Crystal record: Sr4Ni6WO16 (Fmm2)

The starting structure is that of Sr4Al6WO16 (I-43m), with Al replaced by Ni.

Method
VASP relaxed the atoms and the lattice in PBE+U, with PBE PAW potentials (O, Ni_pv, Sr_sv, W_sv), a 520 eV cutoff, Gaussian smearing of 0.05 eV, U = 6.2 eV on Ni d, U = 6.2 eV on W d and 3×3×3 k-points along the computed cell's own vectors. r2SCAN was run once at that geometry, with no U, from the same starting spins. The spins are collinear and spin–orbit coupling is left out, so no moment has an orbital part. An atom's moment is the part within a sphere round it, so the atoms' moments needn't add up to the cell's. In a test, such moments on V to Ni lay typically 0.2 to 0.4 μB from measured ordered moments. In a test, a search of spin orders like the one below ended with antiparallel spins for three in four known antiferromagnets, and with parallel ones for seven in eight ferromagnets.

Computing times, on virtual CPUs of a shared server
Method | k-points | Work | Runs | Total CPU time
PBE+U (VASP) | 3×3×3 | 1 cell of 27 atoms, relaxed | 22 | 12 h
r2SCAN (VASP) | 3×3×3 | 1 cell of 27 atoms, fixed geometry | 1 | 2.1 h
A total includes any relaxation, mostly from another method's geometry, and further runs for band edges, spin states, other properties or references, whose cells and meshes can differ.

A machine-learned potential finds that the relaxed structure, once disturbed, distorts and gains about 11 meV per atom or more. The PBE+U formation energy is against the pure elements, each relaxed by the same method but with no U on Ni or W. It includes the fitted corrections of Wang et al. (2021) that the Materials Project uses: −0.687 eV for each O, −2.541 eV for each Ni and −4.438 eV for each W. In a test on known compounds, such values lay typically 0.05 eV per atom from measured enthalpies, and over 0.18 in one case of ten. It doesn't show whether the crystal is stable against other compounds.

Structure
The crystal is orthorhombic (Fmm2). Its 27-atom cell in POSCAR format:
Sr4Ni6WO16
1.0
-4.9051 4.9051 4.914
4.9051 -4.9051 4.914
4.8979 4.8979 -4.914
O Ni Sr W
16 6 4 1
Direct
0.0021 0.6624 0.3268
0.6595 0.3369 0.3345
0.0023 0.3249 0.6655
0.676 0.676 0.3374
0.6753 0.3356 0.6732
0.3249 0.0023 0.6655
0.3386 0.3386 0.6626
0.6624 0.0021 0.3268
0.6615 0.3286 0
0.3369 0.6595 0.3345
0.3286 0.6615 0
0.7827 0.7827 0.787
0.2077 0.9947 0
0.9947 0.2077 0
0.9957 0.9957 0.213
0.3356 0.6753 0.6732
0.2526 0.5023 0.7493
0.7531 0.2531 0.5
0.5023 0.2526 0.7493
0.753 0.5033 0.2507
0.2531 0.7531 0.5
0.5033 0.753 0.2507
0.4914 0.0039 0
0.0033 0.0033 0.4989
0.5045 0.5045 0.5011
0.0039 0.4914 0
0.9952 0.9952 0

Spin moments in μB, in the same order of atoms:
PBE+U: −0.01 0.29 0.29 0.00 0.01 −0.29 0.00 0.01 0.00 −0.29 0.00 0.00 0.00 0.00 0.00 −0.01 2.01 2.04 −2.01 2.01 −2.04 −2.01 0.00 0.00 0.00 0.00 0.00
r2SCAN: −0.02 0.35 0.35 0.00 0.02 −0.35 0.00 0.02 0.00 −0.35 0.00 0.00 0.00 0.00 0.00 −0.02 1.73 1.81 −1.73 1.73 −1.81 −1.73 0.00 0.00 0.00 0.00 0.00

Results
Net spin moment of the 27-atom cell: PBE+U gives 0.00 μB, r2SCAN gives 0.00 μB
Formation energy: PBE+U gives −1.766 eV/atom
Volume: PBE+U gives 17.49 Å³ per atom

In PBE+U the state given has antiparallel spins that cancel, and a gap at the computed k-points. Its spins started with sizes of 1 μB on Ni. The crystal was first relaxed from a start with parallel spins, and two other patterns of signs were then tried at that geometry. The lower lay 162 meV per atom of Ni below the first state, so it was relaxed in its turn and is the one given. The first had parallel spins, with a net moment of 18.00 μB for this cell. An order that wasn't tried may lie lower. The relaxation kept the symmetry of the atoms and their starting spins. Any distortions of under 0.02 Å were then averaged out. The crystal started in the space group I-43m and ended in Fmm2. That change may belong to this one state at 0 K, and need not be seen in a sample.